Hexagonal Ti3Co3SiGe2 from first principles

This crystal was built from TiCoSi (P-62m) by replacing 66.7% of the Si by Ge in an ordered pattern, then rearranging the Ge and Si atoms into a pattern of space group P-62m.

PBE: plane-wave DFT (VASP), gave the structure
PET-OMat-S: machine-learned potential, relaxed for itself

Computing times, on virtual CPUs of a shared Intel Xeon (Granite Rapids) server
Method | k-points | One run
PBE (VASP) | 6×6×9 | 4.3 min on 2 CPUs
PET-OMat-S | n/a | under 1 s on 1 CPU
One run is the wall time to compute the 9-atom cell from scratch, at fixed geometry with those k-points, plus any analysis of its bands, orbitals and charges, which differs between methods.

The density of states is a broadened average over interpolated bands, and can be 20% or more from the value at the Fermi level itself. The spins were started parallel, and another order may lie lower.

Formation energy (eV/atom): PBE gives −0.670, PET-OMat-S gives −0.674
Spin moment per atom (μB): PBE gives 0.08
Volume per atom (Å³): PBE gives 13.48, PET-OMat-S gives 13.47
Bulk modulus (GPa): PET-OMat-S gives 168
Density of states at E_F (states/eV per atom): PBE gives 0.89

It has no band gap in PBE, and the states at the Fermi level are mainly Co d and Ti d. r2SCAN in our DFT code has no result, as it didn't converge within the allowed steps.

At 0 K, PET-OMat-S finds it unstable, with imaginary vibration in a supercell of 72 atoms (down to 38i cm⁻¹).

data_Ti3Co3SiGe2
_symmetry_space_group_name_H-M 'P-62m'
_symmetry_Int_Tables_number 189
_cell_length_a 6.167
_cell_length_b 6.167
_cell_length_c 3.683
_cell_angle_alpha 90
_cell_angle_beta 90
_cell_angle_gamma 120
loop_
_atom_site_label
_atom_site_fract_x
_atom_site_fract_y
_atom_site_fract_z
Ge1 0.3333 0.6667 0
Si1 0 0 0.5
Ti1 0 0.4231 0.5
Co1 0 0.7631 0